Relaxed structures: ZnSnF6

In ZnSnF6, one Sn atom in 4 was replaced by Ga, In or Pb. All runs used one cell of 32 atoms, in which the atoms and the lattice relaxed.

ZnSnF6 (R-3), relaxed in r2SCAN (our DFT code):
{"group": "R-3", "cell": {"a": 5.138, "c": 13.937}, "sites": [["F", "18f", 0.0037, 0.3732, 0.2488], ["Sn", "3b", 0, 0, 0.5], ["Zn", "3a", 0, 0, 0]]}

ZnSnF6 (R-3), relaxed in BEEF-vdW (VASP):
{"group": "R-3", "cell": {"a": 5.285, "c": 14.222}, "sites": [["F", "18f", 0.0053, 0.6287, 0.2486], ["Sn", "3b", 0, 0, 0.5], ["Zn", "3a", 0, 0, 0]]}

ZnSnF6 (R-3), relaxed in HSEsol (our DFT code):
{"group": "R-3", "cell": {"a": 5.272, "c": 13.754}, "sites": [["F", "18f", 0.0045, 0.6063, 0.2488], ["Sn", "3b", 0, 0, 0.5], ["Zn", "3a", 0, 0, 0]]}

ZnSnF6 (R-3), relaxed in vdW-DF2 (SIESTA):
{"group": "R-3", "cell": {"a": 5.128, "c": 14.396}, "sites": [["F", "18f", 0.0032, 0.6586, 0.2492], ["Sn", "3b", 0, 0, 0.5], ["Zn", "3a", 0, 0, 0]]}

Ga substituting for Sn in ZnSnF6 (R-3), 1 in 4, spin-polarized, relaxed in r2SCAN (our DFT code):
{"group": "R-3", "cell": {"a": 10.158, "c": 13.744}, "sites": [["F", "18f", 0.0008, 0.1823, 0.2476], ["F", "18f", 0.0076, 0.3211, 0.7459], ["F", "18f", 0.0129, 0.1676, 0.9146], ["F", "18f", 0.0324, 0.8652, 0.4206], ["Ga", "3b", 0, 0, 0.5], ["Sn", "9d", 0, 0.5, 0.5], ["Zn", "3a", 0, 0, 0], ["Zn", "9e", 0, 0.5, 0]]}

Ga substituting for Sn in ZnSnF6 (R-3), 1 in 4, spin-polarized, relaxed in PBEsol (our DFT code):
{"group": "R-3", "cell": {"a": 10.319, "c": 13.721}, "sites": [["F", "18f", 0.0013, 0.1863, 0.2473], ["F", "18f", 0.0075, 0.3173, 0.7455], ["F", "18f", 0.0166, 0.1675, 0.9149], ["F", "18f", 0.0354, 0.8688, 0.4205], ["Ga", "3b", 0, 0, 0.5], ["Sn", "9d", 0, 0.5, 0.5], ["Zn", "3a", 0, 0, 0], ["Zn", "9e", 0, 0.5, 0]]}

Ga substituting for Sn in ZnSnF6 (R-3), 1 in 4, spin-polarized, relaxed in BEEF-vdW (VASP):
{"group": "R-3", "cell": {"a": 10.476, "c": 14.091}, "sites": [["F", "18f", 0.001, 0.8163, 0.752], ["F", "18f", 0.0062, 0.3185, 0.748], ["F", "18f", 0.0166, 0.1686, 0.9147], ["F", "18f", 0.0276, 0.864, 0.4209], ["Ga", "3b", 0, 0, 0.5], ["Sn", "9d", 0, 0.5, 0.5], ["Zn", "3a", 0, 0, 0], ["Zn", "9e", 0, 0.5, 0]]}

Ga substituting for Sn in ZnSnF6 (R-3), 1 in 4, spin-polarized, relaxed in HSEsol (our DFT code):
{"group": "R-3", "cell": {"a": 10.422, "c": 13.566}, "sites": [["F", "18f", 0.0034, 0.1966, 0.2448], ["F", "18f", 0.0103, 0.3091, 0.7432], ["F", "18f", 0.0234, 0.168, 0.9144], ["F", "18f", 0.0473, 0.8808, 0.4205], ["Ga", "3b", 0, 0, 0.5], ["Sn", "9d", 0, 0.5, 0.5], ["Zn", "3a", 0, 0, 0], ["Zn", "9e", 0, 0.5, 0]]}

Ga substituting for Sn in ZnSnF6 (R-3), 1 in 4, spin-polarized, relaxed in HSE06 (our DFT code):
{"group": "R-3", "cell": {"a": 10.653, "c": 13.666}, "sites": [["F", "18f", 0.0033, 0.2023, 0.2441], ["F", "18f", 0.0109, 0.3036, 0.743], ["F", "18f", 0.029, 0.1687, 0.9143], ["F", "18f", 0.0522, 0.8863, 0.4206], ["Ga", "3b", 0, 0, 0.5], ["Sn", "9d", 0, 0.5, 0.5], ["Zn", "3a", 0, 0, 0], ["Zn", "9e", 0, 0.5, 0]]}

Ga substituting for Sn in ZnSnF6 (R-3), 1 in 4, spin-polarized, relaxed in vdW-DF2 (SIESTA):
{"group": "R-3", "cell": {"a": 10.204, "c": 14.264}, "sites": [["F", "18f", 0.0012, 0.8303, 0.7504], ["F", "18f", 0.0012, 0.3392, 0.415], ["F", "18f", 0.0023, 0.1673, 0.9152], ["F", "18f", 0.0122, 0.8489, 0.4209], ["Ga", "3b", 0, 0, 0.5], ["Sn", "9d", 0, 0.5, 0.5], ["Zn", "3a", 0, 0, 0], ["Zn", "9e", 0, 0.5, 0]]}

In substituting for Sn in ZnSnF6 (R-3), 1 in 4, spin-polarized, relaxed in r2SCAN (our DFT code):
{"group": "R-3", "cell": {"a": 10.282, "c": 13.92}, "sites": [["F", "18f", 0.0019, 0.3161, 0.7516], ["F", "18f", 0.0026, 0.8169, 0.751], ["F", "18f", 0.0203, 0.1686, 0.9156], ["F", "18f", 0.0257, 0.8505, 0.4135], ["In", "3b", 0, 0, 0.5], ["Sn", "9d", 0, 0.5, 0.5], ["Zn", "3a", 0, 0, 0], ["Zn", "9e", 0, 0.5, 0]]}

In substituting for Sn in ZnSnF6 (R-3), 1 in 4, spin-polarized, relaxed in PBEsol (our DFT code):
{"group": "R-3", "cell": {"a": 10.481, "c": 13.863}, "sites": [["F", "18f", 0.0023, 0.3115, 0.7511], ["F", "18f", 0.0025, 0.812, 0.7508], ["F", "18f", 0.025, 0.1685, 0.9159], ["F", "18f", 0.0317, 0.8566, 0.4139], ["In", "3b", 0, 0, 0.5], ["Sn", "9d", 0, 0.5, 0.5], ["Zn", "3a", 0, 0, 0], ["Zn", "9e", 0, 0.5, 0]]}

In substituting for Sn in ZnSnF6 (R-3), 1 in 4, spin-polarized, relaxed in BEEF-vdW (VASP):
{"group": "R-3", "cell": {"a": 10.566, "c": 14.228}, "sites": [["F", "18f", 0.0026, 0.3163, 0.7523], ["F", "18f", 0.004, 0.8173, 0.7512], ["F", "18f", 0.0217, 0.1695, 0.9155], ["F", "18f", 0.0254, 0.8511, 0.4139], ["In", "3b", 0, 0, 0.5], ["Sn", "9d", 0, 0.5, 0.5], ["Zn", "3a", 0, 0, 0], ["Zn", "9e", 0, 0.5, 0]]}

In substituting for Sn in ZnSnF6 (R-3), 1 in 4, spin-polarized, relaxed in vdW-DF2 (SIESTA):
{"group": "R-3", "cell": {"a": 10.255, "c": 14.434}, "sites": [["F", "18f", 0.0009, 0.3308, 0.7523], ["F", "18f", 0.0033, 0.832, 0.7506], ["F", "18f", 0.0063, 0.1684, 0.9161], ["F", "18f", 0.0087, 0.8346, 0.4134], ["In", "3b", 0, 0, 0.5], ["Sn", "9d", 0, 0.5, 0.5], ["Zn", "3a", 0, 0, 0], ["Zn", "9e", 0, 0.5, 0]]}

Pb substituting for Sn in ZnSnF6 (R-3), 1 in 4, relaxed in r2SCAN (our DFT code):
{"group": "R-3", "cell": {"a": 10.292, "c": 14.042}, "sites": [["F", "18f", 0.0011, 0.6864, 0.2461], ["F", "18f", 0.0032, 0.8158, 0.7507], ["F", "18f", 0.0116, 0.8425, 0.4137], ["F", "18f", 0.0227, 0.1691, 0.916], ["Pb", "3b", 0, 0, 0.5], ["Sn", "9d", 0, 0.5, 0.5], ["Zn", "3a", 0, 0, 0], ["Zn", "9e", 0, 0.5, 0]]}

Pb substituting for Sn in ZnSnF6 (R-3), 1 in 4, relaxed in PBEsol (our DFT code):
{"group": "R-3", "cell": {"a": 10.481, "c": 13.979}, "sites": [["F", "18f", 0.0012, 0.691, 0.2462], ["F", "18f", 0.0035, 0.8114, 0.7501], ["F", "18f", 0.0166, 0.847, 0.4136], ["F", "18f", 0.0274, 0.1689, 0.9162], ["Pb", "3b", 0, 0, 0.5], ["Sn", "9d", 0, 0.5, 0.5], ["Zn", "3a", 0, 0, 0], ["Zn", "9e", 0, 0.5, 0]]}

Pb substituting for Sn in ZnSnF6 (R-3), 1 in 4, relaxed in BEEF-vdW (VASP):
{"group": "R-3", "cell": {"a": 10.59, "c": 14.326}, "sites": [["F", "18f", 0.0001, 0.687, 0.2459], ["F", "18f", 0.0041, 0.8153, 0.7509], ["F", "18f", 0.0129, 0.8441, 0.4139], ["F", "18f", 0.0243, 0.1699, 0.9158], ["Pb", "3b", 0, 0, 0.5], ["Sn", "9d", 0, 0.5, 0.5], ["Zn", "3a", 0, 0, 0], ["Zn", "9e", 0, 0.5, 0]]}

Pb substituting for Sn in ZnSnF6 (R-3), 1 in 4, relaxed in HSEsol (our DFT code):
{"group": "R-3", "cell": {"a": 10.556, "c": 13.843}, "sites": [["F", "18f", 0.0009, 0.6981, 0.2456], ["F", "18f", 0.0044, 0.8046, 0.7499], ["F", "18f", 0.0231, 0.8548, 0.4144], ["F", "18f", 0.0352, 0.1694, 0.9159], ["Pb", "3b", 0, 0, 0.5], ["Sn", "9d", 0, 0.5, 0.5], ["Zn", "3a", 0, 0, 0], ["Zn", "9e", 0, 0.5, 0]]}

Pb substituting for Sn in ZnSnF6 (R-3), 1 in 4, relaxed in HSE06 (our DFT code):
{"group": "R-3", "cell": {"a": 10.808, "c": 13.942}, "sites": [["F", "18f", 0.0005, 0.704, 0.245], ["F", "18f", 0.0055, 0.7991, 0.7496], ["F", "18f", 0.0287, 0.8609, 0.4147], ["F", "18f", 0.0423, 0.17, 0.9157], ["Pb", "3b", 0, 0, 0.5], ["Sn", "9d", 0, 0.5, 0.5], ["Zn", "3a", 0, 0, 0], ["Zn", "9e", 0, 0.5, 0]]}

Pb substituting for Sn in ZnSnF6 (R-3), 1 in 4, relaxed in vdW-DF2 (SIESTA):
{"group": "R-3", "cell": {"a": 10.296, "c": 14.494}, "sites": [["F", "18f", 0.0009, 0.1711, 0.5873], ["F", "18f", 0.0012, 0.6726, 0.2466], ["F", "18f", 0.0027, 0.8295, 0.7508], ["F", "18f", 0.0087, 0.169, 0.9166], ["Pb", "3b", 0, 0, 0.5], ["Sn", "9d", 0, 0.5, 0.5], ["Zn", "3a", 0, 0, 0], ["Zn", "9e", 0, 0.5, 0]]}
